Relaxed structures: TlInSe

Films of TlInSe with (100) faces were cut to different thicknesses. Each has the bulk's composition, and bare surfaces. Indices refer to the conventional cell of the ordered crystal (C2/m). The in-plane lattice was held at the bulk's, and all atoms relaxed.

The (100) surface of TlInSe (C2/m), 5.4 Å film, relaxed in r2SCAN (VASP):
6
Lattice="7.8322 0 0 0 4.2404 0 0 0 16.407" pbc="T T F"
Tl 5.398 0 6.424
In 0.995 2.12 6.662
Se 3.724 2.12 7.896
Se 7.827 0 8.511
In 2.724 0 9.745
Tl 6.153 2.12 9.983

The (100) surface of TlInSe (C2/m), 5.4 Å film, relaxed in PBEsol (VASP):
6
Lattice="7.5951 0 0 0 4.1945 0 0 0 16.407" pbc="T T F"
Tl 5.473 0 6.423
In 0.776 2.097 6.827
Se 3.592 2.097 7.637
Se 0.014 0 8.77
In 2.83 0 9.58
Tl 5.729 2.097 9.984

The (100) surface of TlInSe (C2/m), 10.8 Å film, relaxed in r2SCAN (VASP):
12
Lattice="7.8322 0 0 0 4.2404 0 0 0 21.7973" pbc="T T F"
Tl 5.258 0 6.454
In 1.171 2.12 6.468
Se 3.728 2.12 8.139
Se 0.027 0 8.172
In 2.574 0 9.715
Tl 6.316 2.12 9.852
Tl 1.122 2.12 11.946
In 4.863 0 12.082
Se 7.411 0 13.626
Se 3.709 2.12 13.659
Tl 2.179 0 15.343
In 6.267 2.12 15.33

The (100) surface of TlInSe (C2/m), 10.8 Å film, relaxed in PBEsol (VASP):
12
Lattice="7.5951 0 0 0 4.1945 0 0 0 21.7973" pbc="T T F"
Tl 5.213 0 6.49
In 0.935 2.097 6.64
Se 3.584 2.097 8.059
Se 7.556 0 8.42
In 2.553 0 9.699
Tl 6.014 2.097 9.982
Tl 1.199 2.097 11.815
In 4.66 0 12.098
Se 7.251 0 13.378
Se 3.629 2.097 13.738
In 6.277 2.097 15.158
Tl 1.999 0 15.307

The (100) surface of TlInSe (C2/m), 16.2 Å film, relaxed in r2SCAN (VASP):
18
Lattice="7.8322 0 0 0 4.2404 0 0 0 27.1877" pbc="T T F"
In 1.207 2.12 6.42
Tl 5.306 0 6.455
Se 0.084 0 8.13
Se 3.744 2.12 8.135
In 2.588 0 9.669
Tl 6.357 2.12 9.849
Tl 1.214 2.12 11.919
In 4.836 0 11.984
Se 3.776 2.12 13.541
Se 7.38 0 13.646
In 6.321 2.12 15.203
Tl 2.11 0 15.268
Tl 4.8 0 17.339
In 0.736 2.12 17.518
Se 7.413 0 19.053
Se 3.241 2.12 19.057
Tl 5.85 2.12 20.732
In 2.117 0 20.768

The (100) surface of TlInSe (C2/m), 16.2 Å film, relaxed in PBEsol (VASP):
18
Lattice="7.5951 0 0 0 4.1945 0 0 0 27.1877" pbc="T T F"
Tl 5.152 0 6.54
In 1.022 2.097 6.578
Se 3.574 2.097 8.16
Se 7.585 0 8.337
In 2.497 0 9.758
Tl 6.067 2.097 9.956
Tl 1.145 2.097 11.896
In 4.691 0 12.023
Se 7.199 0 13.61
Se 3.62 2.097 13.577
In 6.128 2.097 15.165
Tl 2.078 0 15.291
Tl 4.751 0 17.232
In 0.727 2.097 17.43
Se 3.234 2.097 18.851
Se 7.244 0 19.028
In 2.202 0 20.61
Tl 5.666 2.097 20.647

The (100) surface of TlInSe (C2/m), 21.6 Å film, relaxed in r2SCAN (VASP):
24
Lattice="7.8322 0 0 0 4.2404 0 0 0 32.5781" pbc="T T F"
Tl 5.327 0 6.424
In 1.236 2.12 6.375
Se 0.112 0 8.084
Se 3.767 2.12 8.113
In 2.603 0 9.632
Tl 6.396 2.12 9.813
In 4.851 0 11.925
Tl 1.261 2.12 11.893
Se 3.828 2.12 13.494
Se 7.397 0 13.619
In 6.346 2.12 15.138
Tl 2.14 0 15.264
Tl 4.903 0 17.314
In 0.697 2.12 17.44
Se 7.478 0 18.959
Se 3.215 2.12 19.084
In 2.192 0 20.653
Tl 5.782 2.12 20.685
Tl 0.647 2.12 22.765
In 4.44 0 22.947
Se 6.931 0 24.494
Se 3.276 2.12 24.465
Tl 1.716 0 26.154
In 5.807 2.12 26.203

The (100) surface of TlInSe (C2/m), 21.6 Å film, relaxed in PBEsol (VASP):
24
Lattice="7.5951 0 0 0 4.1945 0 0 0 32.5781" pbc="T T F"
Tl 4.991 0 6.531
In 1.209 2.097 6.492
Se 7.58 0 8.131
Se 3.608 2.097 8.292
In 2.383 0 9.781
Tl 6.182 2.097 9.899
In 4.681 0 11.958
Tl 1.149 2.097 11.986
Se 7.152 0 13.646
Se 3.675 2.097 13.568
In 6.114 2.097 15.191
Tl 2.088 0 15.281
Tl 4.742 0 17.297
In 0.716 2.097 17.387
Se 7.273 0 18.932
Se 3.154 2.097 19.01
In 2.149 0 20.621
Tl 5.681 2.097 20.592
Tl 0.647 2.097 22.679
In 4.446 0 22.797
Se 3.222 2.097 24.286
Se 6.845 0 24.447
Tl 1.838 0 26.047
In 5.621 2.097 26.086
